Crystal record: Pb4Sn4Se5STe2 (Fmm2)

This crystal was modelled from Pb2Sn2S3Te (Pmm2; itself made from PbS by substitution) by replacing 83.3% of the S by Se in an ordered pattern.

The geometry is from r2SCAN (VASP, 450 eV cutoff) under symmetry constraints. Values from PBEsol (VASP), the machine-learned potential PET-OMat-S and BEEF-vdW (VASP) follow a separate relaxation.

Computing times, on virtual CPUs of a shared Intel Xeon server
Method | k-points | One run
r2SCAN (VASP) | 4×4×4 | 3.6 min on 8 CPUs
PBEsol (VASP) | 4×4×4 | 3.3 min on 4 CPUs
BEEF-vdW (VASP) | 4×4×4 | 3.4 min on 8 CPUs
Hartree-Fock (VASP) | 2×2×2 | 8.9 min on 16 CPUs
HSE06 (VASP) | 2×2×2 | 3.4 min on 16 CPUs
PET-OMat-S | n/a | under 1 s on 1 CPU
One run is the wall time to compute the 16-atom cell from scratch, at fixed geometry with those k-points, plus any analysis of its bands, orbitals and charges, which differs between methods.

The formation energy's elemental references include the S8 molecule. BEEF-vdW is a GGA with nonlocal correlation for dispersion forces, fitted with surface chemistry in mind.

Property | Method and value
Formation energy (eV/atom) | r2SCAN gives −0.488, PBEsol gives −0.439, PET-OMat-S gives −0.451, BEEF-vdW gives −0.476
Volume per atom (Å³) | r2SCAN gives 29.55, PBEsol gives 28.19, PET-OMat-S gives 29.97, BEEF-vdW gives 31.25

It has no band gap in r2SCAN.

At 0 K, PET-OMat-S finds it unstable, with imaginary vibration at the zone centre (down to 54i cm⁻¹).

data_Pb4Sn4Se5STe2
_symmetry_space_group_name_H-M 'Fmm2'
_symmetry_Int_Tables_number 42
_cell_length_a 8.692
_cell_length_b 12.346
_cell_length_c 17.623
_cell_angle_alpha 90
_cell_angle_beta 90
_cell_angle_gamma 90
loop_
_atom_site_label
_atom_site_fract_x
_atom_site_fract_y
_atom_site_fract_z
S1 0 0 0.0638
Se1 0 0 0.5636
Se2 0.25 0.25 0.1959
Se3 0.25 0.25 0.4409
Sn1 0.2532 0 0.4428
Sn2 0 0.2503 0.3057
Te1 0 0 0.8167
Te2 0 0 0.3208
Pb1 0.2444 0 0.1769
Pb2 0 0.246 0.0553